Relaxed structures: CaPd2

In CaPd2, every Pd atom was replaced by Ni or Pt. Each began in the structure of CaPd2, and the atoms and the lattice relaxed within its symmetry.

CaPd2 (Fd-3m), relaxed in PBE (VASP):
{"group": "Fd-3m", "origin": 2, "cell": {"a": 7.741}, "sites": [["Ca", "8b", 0.125, 0.125, 0.625], ["Pd", "16c", 0, 0, 0]]}

CaNi2 (Fd-3m), relaxed in PBE (VASP):
{"group": "Fd-3m", "origin": 2, "cell": {"a": 7.202}, "sites": [["Ca", "8b", 0.125, 0.125, 0.625], ["Ni", "16c", 0, 0, 0]]}

CaNi2 (Fd-3m), relaxed in r2SCAN (VASP):
{"group": "Fd-3m", "origin": 2, "cell": {"a": 7.122}, "sites": [["Ca", "8b", 0.125, 0.125, 0.625], ["Ni", "16c", 0, 0, 0]]}

CaPt2 (Fd-3m), relaxed in PBE (VASP):
{"group": "Fd-3m", "origin": 2, "cell": {"a": 7.712}, "sites": [["Ca", "8b", 0.125, 0.125, 0.625], ["Pt", "16c", 0, 0, 0]]}

CaNi2 (Fd-3m), held on the lattice of CaPd2, spin-polarized, relaxed in PBE (VASP):
{"group": "Fd-3m", "origin": 2, "cell": {"a": 7.741}, "sites": [["Ca", "8b", 0.125, 0.125, 0.625], ["Ni", "16c", 0, 0, 0]]}

CaNi2 (Fd-3m), held on the lattice of CaPd2, spin-polarized, relaxed in r2SCAN (VASP):
{"group": "Fd-3m", "origin": 2, "cell": {"a": 7.68}, "sites": [["Ca", "8b", 0.125, 0.125, 0.625], ["Ni", "16c", 0, 0, 0]]}
